La5PAs4 (Immm)

The starting structure is a calculated one from the Alexandria database (agm006102597).

How was it computed?
We optimised the atoms and lattice with plane-wave PBEsol, keeping the symmetry. We then ran the hybrid HSE06 on the result. For comparison we relaxed it with the machine-learned potential PET-OMat-S and r2SCAN.

Computing times, on virtual CPUs of a shared AMD EPYC server
Method | k-points | One run
PBEsol | 7×7×7 | 87 s on 1 CPU
r2SCAN | 7×7×7 | 85 s on 1 CPU
HSE06 | 7×7×7 | 57 s on 16 CPUs
HSE03+SOC | 4×4×4 | 4.3 min on 12 CPUs
PET-OMat-S | n/a | under 1 s on 1 CPU
One run is the wall time to compute the 10-atom cell from scratch, at fixed geometry with those k-points, plus any analysis of its bands, orbitals and charges, which differs between methods.

The formation energy's elemental references include orthorhombic P. HSE06 tends to make a metal's bands too wide and its moments too large, so a GGA is often nearer to measurement. The density of states is a broadened average over interpolated bands, and can be 20% or more from the value at the Fermi level itself.

What does the calculation predict?
Property | PBEsol | HSE06 | PET-OMat-S | r2SCAN
Formation energy (eV/atom) | −1.539 | n/a | −1.564 | −1.841
Volume per atom (Å³) | 28.15 | n/a | 29.30 | 29.44
Bulk modulus (GPa) | 72 | n/a | 64 | 71
Density of states at E_F (states/eV per atom) | 0.12 | 0.04 | n/a | n/a
Shear modulus (GPa) | 43 | n/a | 37 | 44
Debye temperature from elasticity (K) | 289 | n/a | 271 | 296
Highest phonon at Γ (cm⁻¹) | 233 | n/a | 224 | 237

It has no band gap in PBEsol, and the states at the Fermi level are mainly As p and La d. It has none in HSE06 either.

What is known of its stability?
At 0 K, PBEsol finds no imaginary vibration at the zone centre.

Where are the atoms?
data_La5PAs4
_symmetry_space_group_name_H-M 'Immm'
_symmetry_Int_Tables_number 71
_cell_length_a 4.303
_cell_length_b 6.083
_cell_length_c 21.504
_cell_angle_alpha 90
_cell_angle_beta 90
_cell_angle_gamma 90
loop_
_atom_site_label
_atom_site_fract_x
_atom_site_fract_y
_atom_site_fract_z
P1 0 0.5 0
As1 0.5 0 0.0998
As2 0 0.5 0.199
La1 0 0 0
La2 0 0 0.2004
La3 0 0 0.4025